Relaxed structures: NiCuAl

One point defect at a time was put into NiCuAl: Al-on-Ni antisite; Cu vacancy; Al-on-Cu antisite. The perfect cell has 27 atoms. Its lattice was held, and the atoms relaxed.

A neutral Cu vacancy in NiCuAl (P3m1), 27-atom cell, relaxed in PBE (VASP):
{"group": "R3m", "cell": {"a": 8.055, "c": 18.121}, "sites": [["Al", "9b", 0.2216, 0.4432, 0.9972], ["Al", "9b", 0.2218, 0.1109, 0.9975], ["Al", "9b", 0.222, 0.111, 0.6624], ["Cu", "3a", 0, 0, 0.4458], ["Cu", "3a", 0, 0, 0.7788], ["Cu", "18c", 0.0015, 0.3345, 0.7787], ["Ni", "9b", 0.1091, 0.5545, 0.2241], ["Ni", "9b", 0.1094, 0.5547, 0.5576], ["Ni", "9b", 0.1107, 0.2214, 0.2247]]}

A neutral Al-on-Cu antisite in NiCuAl (P3m1), 27-atom cell, relaxed in PBE (VASP):
{"group": "R3m", "cell": {"a": 8.055, "c": 18.121}, "sites": [["Al", "3a", 0, 0, 0.1241], ["Al", "9b", 0.2209, 0.1104, 0.6642], ["Al", "9b", 0.2221, 0.4442, 0.6608], ["Al", "9b", 0.2221, 0.4443, 0.9957], ["Cu", "3a", 0, 0, 0.4447], ["Cu", "3a", 0, 0, 0.7789], ["Cu", "18c", 0.0006, 0.3337, 0.1118], ["Ni", "9b", 0.1035, 0.5517, 0.8919], ["Ni", "9b", 0.1098, 0.2196, 0.5577], ["Ni", "9b", 0.1111, 0.2222, 0.8903]]}
